Relaxed structures: BaSeS

Films of BaSeS with (010) faces were cut to different thicknesses. Each has the bulk's composition, and bare surfaces. Indices refer to the conventional cell of the ordered crystal (Cc). The in-plane lattice was held at the bulk's, and all atoms relaxed.

The (010) surface of BaSeS (Cc), 4.8 Å film, relaxed in PBEsol (GPAW):
12
Lattice="9.1348 0.0003 0 -4.241 8.2856 0 0 0 16.5806" pbc="T T F"
Se -0.14 1.532 6.502
Se 2.307 5.675 6.502
S 7.106 2.638 6.984
S 0.419 6.781 6.983
Ba 4.778 4.116 8.209
Ba -1.909 8.259 8.208
Ba 0.211 4.116 8.371
Ba 2.658 8.259 8.372
S 2.539 2.638 9.597
S 4.986 6.781 9.597
Se 4.427 1.532 10.079
Se -2.26 5.675 10.079

The (010) surface of BaSeS (Cc), 7.2 Å film, relaxed in PBEsol (GPAW):
18
Lattice="9.1348 0.0003 0 -4.241 8.2856 0 0 0 18.9865" pbc="T T F"
S -1.548 3.33 6.703
Ba -2.154 8.139 6.664
Se 2.119 5.788 7.019
Se -0.586 1.392 7.337
Ba 4.859 4.121 7.88
S 0.357 6.822 7.931
Se 4.148 1.016 8.686
S -3.546 6.94 8.965
Ba 0.267 3.881 9.214
Ba 2.714 8.024 9.773
S 3.142 2.797 10.021
Se -2.54 5.158 10.301
S 7.044 2.679 11.055
Ba -1.829 8.263 11.106
Se 1.861 5.535 11.649
Se -0.328 1.645 11.967
Ba 4.534 3.997 12.323
S 0.899 7.473 12.284

The (010) surface of BaSeS (Cc), 9.6 Å film, relaxed in PBEsol (GPAW):
24
Lattice="9.1348 0.0003 0 -4.241 8.2856 0 0 0 21.3925" pbc="T T F"
Se 2.236 5.822 6.827
S 7.097 2.985 6.903
Ba -2.08 8.131 6.889
Se -0.477 1.393 6.95
S 0.536 6.906 7.818
Ba 4.697 4.198 8.319
Ba 0.227 4.001 8.745
Se 3.95 1.167 9.047
S -3.451 7.041 9.245
Ba 2.765 8.252 9.481
S 2.806 2.731 10.315
Se -2.318 5.373 10.361
Se 2.249 5.373 11.031
S 7.373 2.731 11.078
Ba -1.802 8.252 11.911
S 1.116 7.041 12.147
Se 8.517 1.167 12.346
Ba 4.794 4.001 12.648
Ba 0.13 4.198 13.074
S 5.103 6.907 13.575
Se 4.091 1.394 14.442
S 2.53 2.985 14.489
Ba 2.487 8.131 14.503
Se -2.332 5.822 14.566
